Relaxed structures: SnPt4Te10

In SnPt4Te10 at 3 GPa, every Sn atom was replaced by Ti or Hf. Each began in the structure of SnPt4Te10, and the atoms and the lattice relaxed at 3 GPa within its symmetry.

TiPt4Te10 (C2/m), at 3 GPa, relaxed in r2SCAN+D3(BJ) (VASP):
{"group": "C2/m", "cell": {"a": 22.474, "b": 3.969, "c": 8.685, "beta": 110.1}, "sites": [["Pt", "4i", 0.1011, 0, 0.8911], ["Pt", "4i", 0.1986, 0.5, 0.2959], ["Te", "4i", 0.0145, 0.5, 0.8203], ["Te", "4i", 0.0905, 0, 0.5663], ["Te", "4i", 0.1136, 0, 0.2105], ["Te", "4i", 0.1859, 0.5, 0.9757], ["Te", "4i", 0.217, 0.5, 0.6186], ["Ti", "2d", 0, 0.5, 0.5]]}

TiPt4Te10 (C2/m), at 3 GPa, relaxed in rev-vdW-DF2 (VASP):
{"group": "C2/m", "cell": {"a": 22.491, "b": 3.99, "c": 8.72, "beta": 110.15}, "sites": [["Pt", "4i", 0.1004, 0, 0.8875], ["Pt", "4i", 0.1984, 0.5, 0.2946], ["Te", "4i", 0.0132, 0.5, 0.8188], ["Te", "4i", 0.0904, 0, 0.5629], ["Te", "4i", 0.113, 0, 0.208], ["Te", "4i", 0.1862, 0.5, 0.9735], ["Te", "4i", 0.2166, 0.5, 0.6185], ["Ti", "2d", 0, 0.5, 0.5]]}

HfPt4Te10 (C2/m), at 3 GPa, relaxed in r2SCAN+D3(BJ) (VASP):
{"group": "C2/m", "cell": {"a": 22.981, "b": 3.984, "c": 8.773, "beta": 111.26}, "sites": [["Hf", "2d", 0, 0.5, 0.5], ["Pt", "4i", 0.1021, 0, 0.8898], ["Pt", "4i", 0.198, 0.5, 0.2965], ["Te", "4i", 0.0173, 0.5, 0.83], ["Te", "4i", 0.0942, 0, 0.5652], ["Te", "4i", 0.1145, 0, 0.2089], ["Te", "4i", 0.1853, 0.5, 0.9774], ["Te", "4i", 0.2193, 0.5, 0.619]]}

HfPt4Te10 (C2/m), at 3 GPa, relaxed in rev-vdW-DF2 (VASP):
{"group": "C2/m", "cell": {"a": 22.957, "b": 4.006, "c": 8.791, "beta": 111.48}, "sites": [["Hf", "2d", 0, 0.5, 0.5], ["Pt", "4i", 0.101, 0, 0.8818], ["Pt", "4i", 0.1976, 0.5, 0.2939], ["Te", "4i", 0.0157, 0.5, 0.8294], ["Te", "4i", 0.0944, 0, 0.5585], ["Te", "4i", 0.1135, 0, 0.2037], ["Te", "4i", 0.1857, 0.5, 0.9727], ["Te", "4i", 0.2189, 0.5, 0.6191]]}
